Relaxed structures: Na2MoO4

Biaxial strain was applied to Na2MoO4 in the (111) plane. Positive strain is tensile. The atoms and the rest of the lattice relaxed, so that the only stress is the imposed one.

Na2MoO4 (Fd-3m), relaxed in PBE (VASP):
{"group": "Fd-3m", "origin": 2, "cell": {"a": 9.217}, "sites": [["Mo", "8b", 0.125, 0.125, 0.625], ["Na", "16c", 0, 0, 0], ["O", "32e", 0.0131, 0.0131, 0.7369]]}

Na2MoO4 (Fd-3m), -1.5% biaxial strain in the (111) plane, relaxed in PBE (VASP):
{"group": "R-3m", "cell": {"a": 6.419, "c": 16.161}, "sites": [["Mo", "6c", 0, 0, 0.1243], ["Na", "3b", 0, 0, 0.5], ["Na", "9e", 0, 0.5, 0], ["O", "6c", 0, 0, 0.2348], ["O", "18h", 0.0311, 0.5156, 0.7536]]}

Na2MoO4 (Fd-3m), -0.75% biaxial strain in the (111) plane, relaxed in PBE (VASP):
{"group": "R-3m", "cell": {"a": 6.468, "c": 16.064}, "sites": [["Mo", "6c", 0, 0, 0.3754], ["Na", "3a", 0, 0, 0], ["Na", "9d", 0, 0.5, 0.5], ["O", "6c", 0, 0, 0.2642], ["O", "18h", 0.033, 0.5165, 0.254]]}

Na2MoO4 (Fd-3m), +0.75% biaxial strain in the (111) plane, relaxed in PBE (VASP):
{"group": "R-3m", "cell": {"a": 6.566, "c": 15.875}, "sites": [["Mo", "6c", 0, 0, 0.1254], ["Na", "3b", 0, 0, 0.5], ["Na", "9e", 0, 0.5, 0], ["O", "6c", 0, 0, 0.238], ["O", "18h", 0.0367, 0.5183, 0.7547]]}

Na2MoO4 (Fd-3m), +1.5% biaxial strain in the (111) plane, relaxed in PBE (VASP):
{"group": "R-3m", "cell": {"a": 6.615, "c": 15.784}, "sites": [["Mo", "6c", 0, 0, 0.1258], ["Na", "3b", 0, 0, 0.5], ["Na", "9e", 0, 0.5, 0], ["O", "6c", 0, 0, 0.2391], ["O", "18h", 0.0385, 0.5193, 0.7552]]}

Na2MoO4 (Fd-3m), +1.5% biaxial strain in the (111) plane, other dimensions held, relaxed in PBE (VASP):
{"group": "R-3m", "cell": {"a": 6.615, "c": 15.964}, "sites": [["Mo", "6c", 0, 0, 0.1255], ["Na", "3b", 0, 0, 0.5], ["Na", "9e", 0, 0.5, 0], ["O", "6c", 0, 0, 0.2376], ["O", "18h", 0.0386, 0.5193, 0.755]]}
